Relaxed structures: Cs2TiBr5I

Biaxial strain was applied to Cs2TiBr5I in the (110) plane. Positive strain is tensile. Indices refer to the conventional cell of the ordered crystal (I4mm). On the cubic axes of the simpler crystal in which Br and I aren't told apart, (110) is of the type {100}. The atoms and the rest of the lattice relaxed, so that the only stress is the imposed one.

Cs2TiBr5I (I4mm), relaxed in optPBE-vdW (VASP):
{"group": "I4mm", "cell": {"a": 7.815, "c": 10.873}, "sites": [["Br", "2a", 0, 0, 0.988], ["Br", "8c", 0.2303, 0.2303, 0.7491], ["Cs", "4b", 0, 0.5, 0.0002], ["I", "2a", 0, 0, 0.495], ["Ti", "2a", 0, 0, 0.7545]]}

Cs2TiBr5I (I4mm), relaxed in r2SCANh+SOC (our DFT code):
{"group": "I4mm", "cell": {"a": 7.806, "c": 10.879}, "sites": [["Br", "2a", 0, 0, 0.0154], ["Br", "8c", 0.2276, 0.2276, 0.2505], ["Cs", "4b", 0, 0.5, 0.0001], ["I", "2a", 0, 0, 0.5024], ["Ti", "2a", 0, 0, 0.2458]]}

Cs2TiBr5I (I4mm), relaxed in HSE06 (VASP):
{"group": "I4mm", "cell": {"a": 7.895, "c": 11.042}, "sites": [["Br", "2a", 0, 0, 0.9804], ["Br", "8c", 0.2242, 0.2242, 0.7495], ["Cs", "4b", 0, 0.5, 0.4998], ["I", "2a", 0, 0, 0.5018], ["Ti", "2a", 0, 0, 0.7543]]}

Cs2TiBr5I (I4mm), relaxed in LDA (CP2K):
{"group": "I4mm", "cell": {"a": 7.473, "c": 10.378}, "sites": [["Br", "2a", 0, 0, 0.0064], ["Br", "8c", 0.2353, 0.2353, 0.2512], ["Cs", "4b", 0, 0.5, 0.4995], ["I", "2a", 0, 0, 0.5103], ["Ti", "2a", 0, 0, 0.2453]]}

Cs2TiBr5I (I4mm), -1% biaxial strain in the (110) plane, relaxed in r2SCAN (our DFT code):
{"group": "Fmm2", "cell": {"a": 10.938, "b": 11.154, "c": 10.786}, "sites": [["Br", "4a", 0, 0, 0.987], ["Br", "8c", 0, 0.2263, 0.7498], ["Br", "8d", 0.2298, 0, 0.7491], ["Cs", "8b", 0.25, 0.25, 0], ["I", "4a", 0, 0, 0.4952], ["Ti", "4a", 0, 0, 0.7543]]}

Cs2TiBr5I (I4mm), -1% biaxial strain in the (110) plane, relaxed in PBEsol (our DFT code):
{"group": "Fmm2", "cell": {"a": 10.719, "b": 10.933, "c": 10.561}, "sites": [["Br", "4a", 0, 0, 0.9904], ["Br", "8c", 0, 0.2291, 0.7496], ["Br", "8d", 0.2327, 0, 0.7487], ["Cs", "8b", 0.25, 0.25, 0], ["I", "4a", 0, 0, 0.4923], ["Ti", "4a", 0, 0, 0.755]]}

Cs2TiBr5I (I4mm), -1% biaxial strain in the (110) plane, relaxed in r2SCAN+rVV10 (our DFT code):
{"group": "Fmm2", "cell": {"a": 10.728, "b": 10.946, "c": 10.558}, "sites": [["Br", "4a", 0, 0, 0.9917], ["Br", "8c", 0, 0.2303, 0.7496], ["Br", "8d", 0.2339, 0, 0.7486], ["Cs", "8b", 0.25, 0.25, 0.0002], ["I", "4a", 0, 0, 0.4913], ["Ti", "4a", 0, 0, 0.7543]]}

Cs2TiBr5I (I4mm), -1% biaxial strain in the (110) plane, relaxed in r2SCANh+SOC (our DFT code):
{"group": "Fmm2", "cell": {"a": 10.929, "b": 11.143, "c": 10.77}, "sites": [["Br", "4a", 0, 0, 0.9866], ["Br", "8c", 0, 0.2259, 0.7498], ["Br", "8d", 0.2294, 0, 0.7491], ["Cs", "8b", 0.25, 0.25, 0], ["I", "4a", 0, 0, 0.4956], ["Ti", "4a", 0, 0, 0.7542]]}

Cs2TiBr5I (I4mm), -1% biaxial strain in the (110) plane, relaxed in HSE06 (VASP):
{"group": "Fmm2", "cell": {"a": 11.056, "b": 11.266, "c": 10.941}, "sites": [["Br", "4a", 0, 0, 0.9822], ["Br", "8c", 0, 0.2227, 0.7498], ["Br", "8d", 0.2261, 0, 0.7492], ["Cs", "8b", 0.25, 0.25, 0.4999], ["I", "4a", 0, 0, 0.5], ["Ti", "4a", 0, 0, 0.7542]]}

Cs2TiBr5I (I4mm), -0.5% biaxial strain in the (110) plane, relaxed in r2SCAN (our DFT code):
{"group": "Fmm2", "cell": {"a": 10.993, "b": 11.101, "c": 10.841}, "sites": [["Br", "4a", 0, 0, 0.0141], ["Br", "8c", 0, 0.2271, 0.2503], ["Br", "8d", 0.2289, 0, 0.2507], ["Cs", "8b", 0.25, 0.25, 0], ["I", "4a", 0, 0, 0.5038], ["Ti", "4a", 0, 0, 0.2457]]}

Cs2TiBr5I (I4mm), -0.5% biaxial strain in the (110) plane, relaxed in PBEsol (our DFT code):
{"group": "Fmm2", "cell": {"a": 10.773, "b": 10.88, "c": 10.614}, "sites": [["Br", "4a", 0, 0, 0.9893], ["Br", "8c", 0, 0.2299, 0.7494], ["Br", "8d", 0.2317, 0, 0.7489], ["Cs", "8b", 0.25, 0.25, 0.5], ["I", "4a", 0, 0, 0.4933], ["Ti", "4a", 0, 0, 0.755]]}

Cs2TiBr5I (I4mm), -0.5% biaxial strain in the (110) plane, relaxed in r2SCAN+rVV10 (our DFT code):
{"group": "Fmm2", "cell": {"a": 10.782, "b": 10.893, "c": 10.612}, "sites": [["Br", "4a", 0, 0, 0.9906], ["Br", "8c", 0, 0.2311, 0.7494], ["Br", "8d", 0.233, 0, 0.7489], ["Cs", "8b", 0.25, 0.25, 0.0002], ["I", "4a", 0, 0, 0.4923], ["Ti", "4a", 0, 0, 0.7543]]}

Cs2TiBr5I (I4mm), -0.5% biaxial strain in the (110) plane, relaxed in r2SCANh+SOC (our DFT code):
{"group": "Fmm2", "cell": {"a": 10.984, "b": 11.091, "c": 10.825}, "sites": [["Br", "4a", 0, 0, 0.0144], ["Br", "8c", 0, 0.2267, 0.2503], ["Br", "8d", 0.2285, 0, 0.2507], ["Cs", "8b", 0.25, 0.25, 0], ["I", "4a", 0, 0, 0.5034], ["Ti", "4a", 0, 0, 0.2458]]}

Cs2TiBr5I (I4mm), -0.5% biaxial strain in the (110) plane, relaxed in HSE06 (VASP):
{"group": "Fmm2", "cell": {"a": 11.112, "b": 11.214, "c": 10.996}, "sites": [["Br", "4a", 0, 0, 0.0188], ["Br", "8c", 0, 0.2235, 0.2503], ["Br", "8d", 0.2252, 0, 0.2506], ["Cs", "8b", 0.25, 0.25, 0.0001], ["I", "4a", 0, 0, 0.499], ["Ti", "4a", 0, 0, 0.2457]]}

Cs2TiBr5I (I4mm), +0.5% biaxial strain in the (110) plane, relaxed in r2SCAN (our DFT code):
{"group": "Fmm2", "cell": {"a": 10.994, "b": 11.104, "c": 10.95}, "sites": [["Br", "4a", 0, 0, 0.9839], ["Br", "8c", 0, 0.227, 0.7497], ["Br", "8d", 0.2288, 0, 0.7493], ["Cs", "8b", 0.25, 0.25, 0.4999], ["I", "4a", 0, 0, 0.4982], ["Ti", "4a", 0, 0, 0.7544]]}

Cs2TiBr5I (I4mm), +0.5% biaxial strain in the (110) plane, relaxed in PBEsol (our DFT code):
{"group": "Fmm2", "cell": {"a": 10.776, "b": 10.882, "c": 10.721}, "sites": [["Br", "4a", 0, 0, 0.9873], ["Br", "8c", 0, 0.2298, 0.7494], ["Br", "8d", 0.2316, 0, 0.749], ["Cs", "8b", 0.25, 0.25, 0.4999], ["I", "4a", 0, 0, 0.4954], ["Ti", "4a", 0, 0, 0.755]]}

Cs2TiBr5I (I4mm), +0.5% biaxial strain in the (110) plane, relaxed in r2SCAN+rVV10 (our DFT code):
{"group": "Fmm2", "cell": {"a": 10.785, "b": 10.891, "c": 10.718}, "sites": [["Br", "4a", 0, 0, 0.9886], ["Br", "8c", 0, 0.2312, 0.7494], ["Br", "8d", 0.2329, 0, 0.749], ["Cs", "8b", 0.25, 0.25, 0.0001], ["I", "4a", 0, 0, 0.4943], ["Ti", "4a", 0, 0, 0.7544]]}

Cs2TiBr5I (I4mm), +0.5% biaxial strain in the (110) plane, relaxed in r2SCANh+SOC (our DFT code):
{"group": "Fmm2", "cell": {"a": 10.987, "b": 11.095, "c": 10.934}, "sites": [["Br", "4a", 0, 0, 0.9836], ["Br", "8c", 0, 0.2266, 0.7497], ["Br", "8d", 0.2284, 0, 0.7493], ["Cs", "8b", 0.25, 0.25, 0.4999], ["I", "4a", 0, 0, 0.4986], ["Ti", "4a", 0, 0, 0.7543]]}

Cs2TiBr5I (I4mm), +0.5% biaxial strain in the (110) plane, relaxed in HSE06 (VASP):
{"group": "Fmm2", "cell": {"a": 11.114, "b": 11.224, "c": 11.107}, "sites": [["Br", "4a", 0, 0, 0.0207], ["Br", "8c", 0, 0.2232, 0.2503], ["Br", "8d", 0.225, 0, 0.2506], ["Cs", "8b", 0.25, 0.25, 0.0003], ["I", "4a", 0, 0, 0.4969], ["Ti", "4a", 0, 0, 0.2456]]}

Cs2TiBr5I (I4mm), +1% biaxial strain in the (110) plane, relaxed in r2SCAN (our DFT code):
{"group": "Fmm2", "cell": {"a": 10.941, "b": 11.159, "c": 11.004}, "sites": [["Br", "4a", 0, 0, 0.0171], ["Br", "8c", 0, 0.2261, 0.2501], ["Br", "8d", 0.2297, 0, 0.2508], ["Cs", "8b", 0.25, 0.25, 0.0001], ["I", "4a", 0, 0, 0.5008], ["Ti", "4a", 0, 0, 0.2456]]}

Cs2TiBr5I (I4mm), +1% biaxial strain in the (110) plane, relaxed in PBEsol (our DFT code):
{"group": "Fmm2", "cell": {"a": 10.724, "b": 10.936, "c": 10.774}, "sites": [["Br", "4a", 0, 0, 0.9862], ["Br", "8c", 0, 0.2289, 0.7497], ["Br", "8d", 0.2325, 0, 0.7488], ["Cs", "8b", 0.25, 0.25, 0.4999], ["I", "4a", 0, 0, 0.4964], ["Ti", "4a", 0, 0, 0.755]]}

Cs2TiBr5I (I4mm), +1% biaxial strain in the (110) plane, relaxed in optPBE-vdW (VASP):
{"group": "Fmm2", "cell": {"a": 10.933, "b": 11.162, "c": 10.982}, "sites": [["Br", "4a", 0, 0, 0.0141], ["Br", "8c", 0, 0.2285, 0.2505], ["Br", "8d", 0.2322, 0, 0.2513], ["Cs", "8b", 0.25, 0.25, 0.4998], ["I", "4a", 0, 0, 0.503], ["Ti", "4a", 0, 0, 0.2455]]}

Cs2TiBr5I (I4mm), +1% biaxial strain in the (110) plane, relaxed in r2SCAN+rVV10 (our DFT code):
{"group": "Fmm2", "cell": {"a": 10.729, "b": 10.945, "c": 10.772}, "sites": [["Br", "4a", 0, 0, 0.0124], ["Br", "8c", 0, 0.2302, 0.2504], ["Br", "8d", 0.2339, 0, 0.2512], ["Cs", "8b", 0.25, 0.25, 0.4999], ["I", "4a", 0, 0, 0.5047], ["Ti", "4a", 0, 0, 0.2456]]}

Cs2TiBr5I (I4mm), +1% biaxial strain in the (110) plane, relaxed in r2SCANh+SOC (our DFT code):
{"group": "Fmm2", "cell": {"a": 10.934, "b": 11.15, "c": 10.988}, "sites": [["Br", "4a", 0, 0, 0.0175], ["Br", "8c", 0, 0.2257, 0.2501], ["Br", "8d", 0.2293, 0, 0.2508], ["Cs", "8b", 0.25, 0.25, 0.0001], ["I", "4a", 0, 0, 0.5004], ["Ti", "4a", 0, 0, 0.2457]]}

Cs2TiBr5I (I4mm), +1% biaxial strain in the (110) plane, relaxed in HSE06 (VASP):
{"group": "Fmm2", "cell": {"a": 11.058, "b": 11.279, "c": 11.162}, "sites": [["Br", "4a", 0, 0, 0.9783], ["Br", "8c", 0, 0.2223, 0.7498], ["Br", "8d", 0.2259, 0, 0.7493], ["Cs", "8b", 0.25, 0.25, 0.4996], ["I", "4a", 0, 0, 0.5041], ["Ti", "4a", 0, 0, 0.7545]]}

Cs2TiBr5I (I4mm), +1% biaxial strain in the (110) plane, relaxed in LDA (CP2K):
{"group": "Fmm2", "cell": {"a": 10.453, "b": 10.673, "c": 10.482}, "sites": [["Br", "4a", 0, 0, 0.0085], ["Br", "8c", 0, 0.2336, 0.2505], ["Br", "8d", 0.2373, 0, 0.2517], ["Cs", "8b", 0.25, 0.25, 0.4994], ["I", "4a", 0, 0, 0.5084], ["Ti", "4a", 0, 0, 0.2453]]}

Cs2TiBr5I (I4mm), +1% biaxial strain in the (110) plane, other dimensions held, relaxed in r2SCAN (our DFT code):
{"group": "Fmm2", "cell": {"a": 11.049, "b": 11.159, "c": 11.004}, "sites": [["Br", "4a", 0, 0, 0.9828], ["Br", "8c", 0, 0.226, 0.7498], ["Br", "8d", 0.2278, 0, 0.7494], ["Cs", "8b", 0.25, 0.25, 0.4998], ["I", "4a", 0, 0, 0.4991], ["Ti", "4a", 0, 0, 0.7544]]}

Cs2TiBr5I (I4mm), +1% biaxial strain in the (110) plane, other dimensions held, relaxed in PBEsol (our DFT code):
{"group": "Fmm2", "cell": {"a": 10.827, "b": 10.936, "c": 10.774}, "sites": [["Br", "4a", 0, 0, 0.0138], ["Br", "8c", 0, 0.2288, 0.2505], ["Br", "8d", 0.2306, 0, 0.2509], ["Cs", "8b", 0.25, 0.25, 0.0001], ["I", "4a", 0, 0, 0.5037], ["Ti", "4a", 0, 0, 0.245]]}

Cs2TiBr5I (I4mm), +1% biaxial strain in the (110) plane, other dimensions held, relaxed in r2SCAN+rVV10 (our DFT code):
{"group": "Fmm2", "cell": {"a": 10.837, "b": 10.945, "c": 10.772}, "sites": [["Br", "4a", 0, 0, 0.0125], ["Br", "8c", 0, 0.2301, 0.2505], ["Br", "8d", 0.2319, 0, 0.2509], ["Cs", "8b", 0.25, 0.25, 0.4999], ["I", "4a", 0, 0, 0.5049], ["Ti", "4a", 0, 0, 0.2456]]}

Cs2TiBr5I (I4mm), +1% biaxial strain in the (110) plane, other dimensions held, relaxed in r2SCANh+SOC (our DFT code):
{"group": "Fmm2", "cell": {"a": 11.039, "b": 11.15, "c": 10.988}, "sites": [["Br", "4a", 0, 0, 0.0175], ["Br", "8c", 0, 0.2256, 0.2502], ["Br", "8d", 0.2274, 0, 0.2506], ["Cs", "8b", 0.25, 0.25, 0.0002], ["I", "4a", 0, 0, 0.5004], ["Ti", "4a", 0, 0, 0.2457]]}

Cs2TiBr5I (I4mm), +1% biaxial strain in the (110) plane, other dimensions held, relaxed in HSE06 (VASP):
{"group": "Fmm2", "cell": {"a": 11.168, "b": 11.279, "c": 11.162}, "sites": [["Br", "4a", 0, 0, 0.0218], ["Br", "8c", 0, 0.2222, 0.2502], ["Br", "8d", 0.224, 0, 0.2505], ["Cs", "8b", 0.25, 0.25, 0.0005], ["I", "4a", 0, 0, 0.4959], ["Ti", "4a", 0, 0, 0.2456]]}
